Computed properties of Ti3Nb3W2Al4 (I4/mmm)

Ti3Nb3W2Al4 was built from Ti3WAl2 (P4/mmm) by replacing 50% of the Ti by Nb in an ordered pattern.

How was it computed?
We optimised the atoms and lattice with plane-wave r2SCAN in our DFT code, keeping the symmetry. For comparison we relaxed it with the hybrid HSE06 (our DFT code) and PBEsol (our DFT code).

Computing times, on virtual CPUs of a shared AMD EPYC server
Method | k-points | One run
r2SCAN (our DFT code) | 7×7×7 | 62 s on 1 CPU
r2SCAN (VASP) | 7×7×7 | not given
PBEsol (our DFT code) | 7×7×7 | 39 s on 1 CPU
TPSS (VASP) | 7×7×7 | not given
r2SCAN-L (VASP) | 7×7×7 | not given
HSE06 (our DFT code) | 7×7×7 | 42 s on 12 CPUs
HSE12s (our DFT code) | 7×7×7 | 39 s on 12 CPUs
One run is the wall time to compute the 12-atom cell from scratch, at fixed geometry with those k-points, plus any analysis of its bands, orbitals and charges, which differs between methods.

HSE06 tends to make a metal's bands too wide and its moments too large, so a GGA is often nearer to measurement. The density of states is a broadened average over interpolated bands, and can be 20% or more from the value at the Fermi level itself.

Where are the atoms?
The crystal is tetragonal (I4/mmm). Its primitive cell in POSCAR format:
Ti3Nb3W2Al4
1.0
-3.3155 3.3155 0
-3.3155 -3.3155 0
3.3155 0 8.9544
Al Nb Ti W
4 3 3 2
Direct
0.0842 0.5842 0.1684
0.5842 0.0842 0.1684
0.4158 0.9158 0.8316
0.9158 0.4158 0.8316
0 0 0
0.6675 0.6675 0.3349
0.3325 0.3325 0.6651
0.5 0.5 0
0.1669 0.1669 0.3338
0.8331 0.8331 0.6662
0.25 0.75 0.5
0.75 0.25 0.5

What does the calculation predict?
Formation energy (eV/atom): r2SCAN gives −0.255, HSE06 gives −0.266, PBEsol gives −0.219
Volume per atom (Å³): r2SCAN gives 16.41, HSE06 gives 16.30, PBEsol gives 16.10
Bulk modulus (GPa): HSE06 gives 166, PBEsol gives 162
Density of states within 0.4 eV of E_F (states/eV per atom): r2SCAN gives 0.68, HSE06 gives 0.46, PBEsol gives 0.78

It has no band gap in r2SCAN, and the states at the Fermi level are mainly Ti d and Nb d. It has none in HSE06 or HSE12s either.

What is known of its stability?
At 0 K, r2SCAN finds no imaginary vibration at the zone centre, though the machine-learned potential MACE-MPA-0 finds it unstable, with imaginary vibration at the zone centre (down to 84i cm⁻¹). Its r2SCAN energy of mixing from Ti3WAl2 and Nb3WAl2 in the P4/mmm structure is −8 meV/atom.